Crystal record: VW3Se7Te (P3m1)

VW3Se7Te was derived from NbW3Se7Te (P3m1; itself made from WSe2 by substitution) by replacing Nb by V.

Our DFT code relaxed the cell in r2SCAN+D3(BJ), with our DFT code's soft PAW datasets, plane waves to 500 eV, Gaussian smearing of 0.1 eV. A copy was also relaxed with the hybrid HSE06+D3(BJ) (our DFT code) and rVV10 (our DFT code).

Computing times, on virtual CPUs of a shared AMD EPYC server
Method | k-points | One run
r2SCAN+D3(BJ) (our DFT code) | 12×12×1 | 2 min on 2 CPUs
rVV10 (our DFT code) | 12×12×1 | 99 s on 1 CPU
r2SCAN+SOC (VASP) | 12×12×1 | not given
mBEEF (VASP) | 12×12×1 | not given
HSE06+D3(BJ) (our DFT code) | 11×11×1 | 1.9 min on 12 CPUs
PBEsol+DMFT (w2dynamics) | 12×12×2 | not given
One run is the wall time to compute the 12-atom cell from scratch, at fixed geometry with those k-points, plus any analysis of its bands, orbitals and charges, which differs between methods. DMFT's k-points and times are for primitive cells, which can have fewer atoms, and one run covers its bands and all the iterations of its loop.

r2SCAN+D3(BJ) tends to overstate a metal's moments. HSE06+D3(BJ) (our DFT code): In tests on layered crystals, this functional made a layer's own lattice about 1% too small, and put the layers about 3% too close. HSE06+D3(BJ) tends to make a metal's bands too wide and its moments too large, so a GGA is often nearer to measurement. Bulk VW3Se7Te was computed with parallel spins. At its relaxed geometry under rVV10, the lower of two antiparallel starts ends within 15 meV per magnetic atom, so the true order is left open.

Formation energy (eV/atom): r2SCAN+D3(BJ) gives −0.593, HSE06+D3(BJ) gives −0.615, rVV10 gives −0.433
Spin moment per atom (μB): r2SCAN+D3(BJ) gives 0.08, HSE06+D3(BJ) gives 0.09, rVV10 gives 0.08
Volume per atom (Å³): r2SCAN+D3(BJ) gives 21.01, HSE06+D3(BJ) gives 19.38, rVV10 gives 21.88
Bulk modulus (GPa): rVV10 gives 48

It has no band gap in r2SCAN+D3(BJ), and the states at the Fermi level are mainly V d and W d. It has none in HSE06+D3(BJ) either. Dynamical mean-field theory (PBEsol+DMFT in w2dynamics; U = 4.9 eV and J = 0.64 eV on V d; a static U of 3 eV on Se p and 2 eV on Te p) describes the paramagnet at 600 K. Such results depend on U and J, and some true Mott insulators stay metals. The paramagnet is a metal whose quasiparticles are damped, so its mass enhancement is rough. It has a mass enhancement of 1.5 and no large unscreened d moment.

At 0 K, r2SCAN+D3(BJ) finds no imaginary vibration at the zone centre.

The crystal is trigonal (P3m1). Its primitive cell in fractional coordinates:
a, b, c = 3.334, 3.334, 26.2 Å; α, β, γ = 90°, 90°, 120°
Se 0.3333 0.6667 0.438
Se 0.6667 0.3333 0.1895
Se 0.3333 0.6667 0.3119
Se 0.6667 0.3333 0.0692
Se 0.6667 0.3333 0.6861
Se 0.3333 0.6667 0.8069
Se 0.6667 0.3333 0.5601
V 0.3333 0.6667 0.1294
Te 0.3333 0.6667 0.9416
W 0.6667 0.3333 0.375
W 0.6667 0.3333 0.8693
W 0.3333 0.6667 0.6231